Relaxed structures: SnSSe

A uniaxial stress strained SnSSe along [010]. Positive strain is tensile. Indices refer to the conventional cell of the ordered crystal (C2/m). On the hexagonal axes of the simpler crystal in which S and Se aren't told apart, [010] is of the type <11-20>. The atoms and the rest of the lattice relaxed, so that the only stress is the imposed one.

SnSSe (C2/m), -1% uniaxial strain along [010], relaxed in PBE+D3(BJ):
{"group": "C2/m", "cell": {"a": 13.523, "b": 3.72, "c": 6.504, "beta": 117.81}, "sites": [["S", "4i", 0.1217, 0, 0.7866], ["Se", "4i", 0.136, 0.5, 0.2983], ["Sn", "2a", 0, 0, 0], ["Sn", "2d", 0, 0.5, 0.5]]}

SnSSe (C2/m), -0.5% uniaxial strain along [010], relaxed in PBE+D3(BJ):
{"group": "C2/m", "cell": {"a": 13.505, "b": 3.739, "c": 6.497, "beta": 117.87}, "sites": [["S", "4i", 0.1218, 0, 0.7866], ["Se", "4i", 0.1361, 0.5, 0.2983], ["Sn", "2a", 0, 0, 0], ["Sn", "2d", 0, 0.5, 0.5]]}

SnSSe (C2/m), +0.5% uniaxial strain along [010], relaxed in PBE+D3(BJ):
{"group": "C2/m", "cell": {"a": 13.464, "b": 3.776, "c": 6.483, "beta": 117.98}, "sites": [["S", "4i", 0.1218, 0, 0.7867], ["Se", "4i", 0.1362, 0.5, 0.2984], ["Sn", "2a", 0, 0, 0], ["Sn", "2d", 0, 0.5, 0.5]]}

SnSSe (C2/m), +1% uniaxial strain along [010], relaxed in PBE+D3(BJ):
{"group": "C2/m", "cell": {"a": 13.442, "b": 3.795, "c": 6.476, "beta": 118.02}, "sites": [["S", "4i", 0.1219, 0, 0.7868], ["Se", "4i", 0.1362, 0.5, 0.2984], ["Sn", "2a", 0, 0, 0], ["Sn", "2d", 0, 0.5, 0.5]]}

SnSSe (C2/m), +1% uniaxial strain along [010], other dimensions held, relaxed in PBE+D3(BJ):
{"group": "C2/m", "cell": {"a": 13.486, "b": 3.795, "c": 6.49, "beta": 117.92}, "sites": [["S", "4i", 0.1213, 0, 0.786], ["Se", "4i", 0.1357, 0.5, 0.2977], ["Sn", "2a", 0, 0, 0], ["Sn", "2d", 0, 0.5, 0.5]]}
